Computed properties of BaSbBr (Fdd2)

The starting structure is that of BaS2 (C2/c), with S replaced by equal parts of Sb and Br in one ordered arrangement.

How was it computed?
Structure relaxed by PBEsol in the program VASP. Relaxed separately: the machine-learned potential PET-OMat-S+D3(BJ).

Computing times, on virtual CPUs of a shared server
Method | k-points | One run
PBEsol (VASP) | 6×6×6 | 3.3 min on 1 CPU
PET-OMat-S+D3(BJ) | n/a | under 1 s on 1 CPU
One run is the wall time to compute the 6-atom cell from scratch, at fixed geometry with those k-points, plus any analysis of its bands, orbitals and charges, which differs between methods.

The formation energy's elemental references include the Br2 molecule.

Where are the atoms?
The crystal is orthorhombic (Fdd2). Its primitive cell in fractional coordinates:
a, b, c = 5.734, 5.734, 9.989 Å; α, β, γ = 117.27°, 117.27°, 53.37°
Br 0.4848 0.2348 0.9696
Br 0.2348 0.4848 0.4696
Sb 0.7638 0.5138 0.5276
Sb 0.5138 0.7638 0.0276
Ba 0.1264 0.8764 0.2528
Ba 0.8764 0.1264 0.7528

Ba has 4 Br at 3.42 to 3.54 and 4 Sb at 3.46 to 3.49 Å.

What does the calculation predict?
Method | Formation energy (eV/atom) | Volume per atom (Å³) | Bulk modulus (GPa) | Highest TO phonon at Γ (cm⁻¹)
PBEsol | −1.027 | 37.71 | 27 | 113
PET-OMat-S+D3(BJ) | −1.084 | 38.15 | 26 | 115

It has no band gap in PBEsol.

What is known of its stability?
At 0 K, PBEsol finds no imaginary vibration at the zone centre.